Trigonal InAl6P2Sb5 from first principles

InAl6P2Sb5 was modelled from InGa6As2Sb5 (R3m; itself made from GaSb by substitution) by replacing As by P, then replacing Ga by Al.

How was it computed?
VASP relaxed the cell in PBEsol, with PBE PAW potentials (Al, P, In_d, Sb), a 520 eV cutoff, Gaussian smearing of 0.1 eV. A copy was also relaxed with the machine-learned potential MACE-MPA-0.

Computing times, on virtual CPUs of a shared server
Method | k-points | One run
PBEsol (VASP) | 6×6×6 | 3.4 min on 2 CPUs
MACE-MPA-0 | n/a | under 1 s on 1 CPU
One run is the wall time to compute the 14-atom cell from scratch, at fixed geometry with those k-points, plus any analysis of its bands, orbitals and charges, which differs between methods.

The formation energy's elemental references include orthorhombic P.

Where are the atoms?
Trigonal, R3m (No. 160, hexagonal axes), with a = 4.255 Å, c = 73.185 Å
Al 3a (0, 0, 0.9946), 3a (0, 0, 0.2786), 3a (0, 0, 0.5712), 3a (0, 0, 0.8636), 3a (0, 0, 0.1475), 3a (0, 0, 0.4315)
P 3a (0, 0, 0.6037), 3a (0, 0, 0.8960)
In 3a (0, 0, 0.7138)
Sb 3a (0, 0, 0.3151), 3a (0, 0, 0.1838), 3a (0, 0, 0.4678), 3a (0, 0, 0.7519), 3a (0, 0, 0.0309)

In has 4 Sb at 2.73 to 2.79 Å.

What does the calculation predict?
Property | PBEsol | MACE-MPA-0
Formation energy (eV/atom) | −0.152 | −0.204
Volume per atom (Å³) | 27.31 | 27.70
Bulk modulus (GPa) | n/a | 58

It has no band gap in PBEsol.

What is known of its stability?
At 0 K, MACE-MPA-0 finds no imaginary vibration in a supercell of 56 atoms.